Hexagonal Fe6BSiGe from first principles

This crystal was modelled from Fe6BGe2 (P-62m) by replacing 50% of the Ge by Si in an ordered pattern.

Method
PBEsol: plane-wave DFT (VASP), gave the structure
HSE06: hybrid DFT (our DFT code), at the PBEsol geometry

Computing times, on virtual CPUs of a shared AMD EPYC server
Method | k-points | One run
PBEsol (VASP) | 6×6×10 | not given
MGGAC (VASP) | 6×6×10 | not given
r2SCAN (our DFT code) | 6×6×10 | 66 s on 1 CPU
HSE06 (our DFT code) | 6×6×10 | 76 s on 12 CPUs
PBEsol+DMFT (w2dynamics) | 16×8×8 | not given
One run is the wall time to compute the 9-atom cell from scratch, at fixed geometry with those k-points, plus any analysis of its bands, orbitals and charges, which differs between methods. DMFT's k-points and times are for primitive cells, which can have fewer atoms, and one run covers its bands and all the iterations of its loop.

The anisotropy is the energy with the spins across an axis, as a mean over such directions, less that with them along it. Here that axis is the crystal's main axis of symmetry. It is the spin-orbit part alone, with no dipolar or shape energy, for a perfectly ordered crystal at 0 K, from the magnetic force theorem on a finer k-mesh than the one listed (in the first method, 12×12×22). In tests on 17 metals, PBEsol gave the measured sign for 16, but came within a factor of two for only 10. HSE06 tends to make a metal's bands too wide and its moments too large, so a GGA is often nearer to measurement. Bulk Fe6BSiGe was computed with parallel spins. At its relaxed geometry under PBEsol, the lower of two antiparallel starts ends about 75 meV per magnetic atom higher, and no other order was tried.

Structure
The crystal is hexagonal (P-6). Its primitive cell in POSCAR format:
Fe6BSiGe
1.0
6.1767 0 0
-3.0883 5.3492 0
0 0 2.9142
B Fe Si Ge
1 6 1 1
Direct
0 0 0.5
0.9988 0.7588 0
0.7599 0.0012 0
0.2412 0.2401 0
0.9882 0.3754 0.5
0.3873 0.0118 0.5
0.6246 0.6127 0.5
0.6667 0.3333 0
0.3333 0.6667 0

Stability
At 0 K, PBEsol in our DFT code finds no imaginary vibration at the zone centre, though the machine-learned potential SevenNet-0 finds it unstable, with imaginary vibration in a supercell of 18 atoms (down to 31i cm⁻¹).

Properties
Property | Method and value
Formation energy (eV/atom) | PBEsol gives −0.325
Spin moment per atom (μB) | PBEsol gives 1.36, HSE06 gives 1.60
Volume per atom (Å³) | PBEsol gives 10.70
Magnetocrystalline anisotropy (positive for an easy axis), in meV/atom | PBEsol gives 0.008

It has no band gap in PBEsol, and the states at the Fermi level are mainly Fe d. It has none in HSE06 either. r2SCAN in our DFT code disagrees on the formation energy, giving −0.188 eV/atom. Dynamical mean-field theory (PBEsol+DMFT in w2dynamics; U = 6.6 eV and J = 0.82 eV on Fe d) describes the paramagnet at 600 K. Such results depend on U and J. The paramagnet is a metal whose quasiparticles are damped, so its mass enhancement is rough. It has a mass enhancement of 3.4 and unscreened d moments of up to 1.5 μB.